MnNiTe2O8 (P-3m1)

MnNiTe2O8 was modelled from MnNiSe2O8 (P-3m1) by replacing Se by Te.

How was it computed?
The geometry is from HSE06 (our DFT code, 420 eV cutoff) under symmetry constraints. Single-point runs followed with rev-vdW-DF2+U+SOC (VASP; U = 4.5 eV on Mn d, U = 6.4 eV on Ni d). Values from r2SCAN (our DFT code) follow a separate relaxation.

Computing times, on virtual CPUs of a shared AMD EPYC server
Method | k-points | One run
HSE06 (our DFT code) | 4×4×3 | 78 s on 2 CPUs
r2SCAN (our DFT code) | 7×7×5 | 91 s on 1 CPU
rev-vdW-DF2+U+SOC (VASP) | 7×7×5 | not given
MS2 (VASP) | 7×7×5 | not given
mTASK (VASP) | 7×7×5 | not given
HSE12s (our DFT code) | 4×4×3 | 79 s on 2 CPUs
PBEsol+DMFT (w2dynamics) | 6×6×6 | not given
One run is the wall time to compute the 12-atom cell from scratch, at fixed geometry with those k-points, plus any analysis of its bands, orbitals and charges, which differs between methods. Semilocal runs correct the energies, forces and stresses of HSE06 (our DFT code) and HSE12s (our DFT code) for a coarse k-mesh, and a single run's time leaves them out. DMFT's k-points and times are for primitive cells, which can have fewer atoms, and one run covers its bands and all the iterations of its loop.

The cell's proportions changed by 37% as it relaxed. The formation energy's elemental references include antiferromagnetic fcc Mn. The HSE06 k-mesh is coarse, which can put its gap about 0.05 eV off. Bulk MnNiTe2O8 was computed with parallel spins. At its relaxed geometry under PBEsol, the lower of two antiparallel starts ends within 15 meV per magnetic atom, so the true order is left open. A review of the runs doubts the band gap, volume per atom, spin moment per atom and formation energy from HSE06 (our DFT code) and HSE12s (our DFT code), as the run may have ended in a false, metastable or unconverged electronic or spin state.

Where are the atoms?
The crystal is trigonal (P-3m1). Its primitive cell in extended XYZ format, in Å:
12
Lattice="6.0165 0 0 -3.0083 5.2105 0 0 0 5.0436" pbc="T T T"
O 0 3.474 2.99
O 3.008 1.737 2.054
O -1.807 4.517 1.233
O 4.815 0.694 3.811
O 0 1.387 1.233
O 3.008 3.823 3.811
O 1.807 4.517 1.233
O 1.201 0.694 3.811
Mn 0 0 2.522
Ni 0 0 0
Te 0 3.474 1.216
Te 3.008 1.737 3.827

What does the calculation predict?
Method | Band gap (eV) | Formation energy (eV/atom) | Spin moment per atom (μB) | Volume per atom (Å³)
HSE06 | 1.90 | −0.806 | 0.25 | 13.18
r2SCAN | 1.18 | −1.027 | 0.25 | 13.23
rev-vdW-DF2+U+SOC | 0.84 | n/a | 0.25 | n/a

LDA in the program VASP has no result, as its relaxation didn't settle in 14 steps. The machine-learned potential MACE-MPA-0 has no result, as it relaxes the crystal to another structure. Dynamical mean-field theory (PBEsol+DMFT in w2dynamics; U = 6.8 eV and J = 0.76 eV on Mn d; U = 8.9 eV and J = 0.93 eV on Ni d; a static U of 8 eV on O p and 2 eV on Te p) describes the paramagnet at 600 K. Such results depend on U and J, and a gap is typically 0.6 eV off. The paramagnet is an insulator, whose states are 14% Mn and Ni d just below the gap and 44% just above. It has a gap of about 0.8 eV and unscreened d moments of up to 3.0 μB.

What is known of its stability?
At 0 K, HSE06 finds it unstable against strain.